Relaxed structures: NaLiTaNbO6

Biaxial strain was applied to NaLiTaNbO6 in the (0001) plane. Positive strain is tensile. Indices refer to the conventional cell of the ordered crystal (R3). The atoms and the rest of the lattice relaxed, so that the only stress is the imposed one.

NaLiTaNbO6 (R3), +1.2% biaxial strain in the (0001) plane, relaxed in PBE (VASP):
{"group": "R3", "cell": {"a": 5.453, "c": 13.847}, "sites": [["Li", "3a", 0, 0, 0.2855], ["Na", "3a", 0, 0, 0.76], ["Nb", "3a", 0, 0, 0.9976], ["O", "9b", 0.0716, 0.7359, 0.5681], ["O", "9b", 0.099, 0.3418, 0.0653], ["Ta", "3a", 0, 0, 0.5003]]}

NaLiTaNbO6 (R3), +2.4% biaxial strain in the (0001) plane, relaxed in PBE (VASP):
{"group": "R3", "cell": {"a": 5.518, "c": 13.774}, "sites": [["Li", "3a", 0, 0, 0.2873], ["Na", "3a", 0, 0, 0.7586], ["Nb", "3a", 0, 0, 0.9979], ["O", "9b", 0.0807, 0.7456, 0.5681], ["O", "9b", 0.1037, 0.3415, 0.065], ["Ta", "3a", 0, 0, 0.5004]]}

NaLiTaNbO6 (R3), +3.6% biaxial strain in the (0001) plane, relaxed in PBE (VASP):
{"group": "R3", "cell": {"a": 5.583, "c": 13.716}, "sites": [["Li", "3a", 0, 0, 0.2895], ["Na", "3a", 0, 0, 0.7577], ["Nb", "3a", 0, 0, 0.9982], ["O", "9b", 0.0913, 0.7565, 0.568], ["O", "9b", 0.1096, 0.3412, 0.0646], ["Ta", "3a", 0, 0, 0.5005]]}

NaLiTaNbO6 (R3), +3.6% biaxial strain in the (0001) plane, other dimensions held, relaxed in PBE (VASP):
{"group": "R3", "cell": {"a": 5.583, "c": 13.938}, "sites": [["Li", "3a", 0, 0, 0.2931], ["Na", "3a", 0, 0, 0.7596], ["Nb", "3a", 0, 0, 0.998], ["O", "9b", 0.096, 0.7611, 0.5671], ["O", "9b", 0.1131, 0.341, 0.0636], ["Ta", "3a", 0, 0, 0.5007]]}
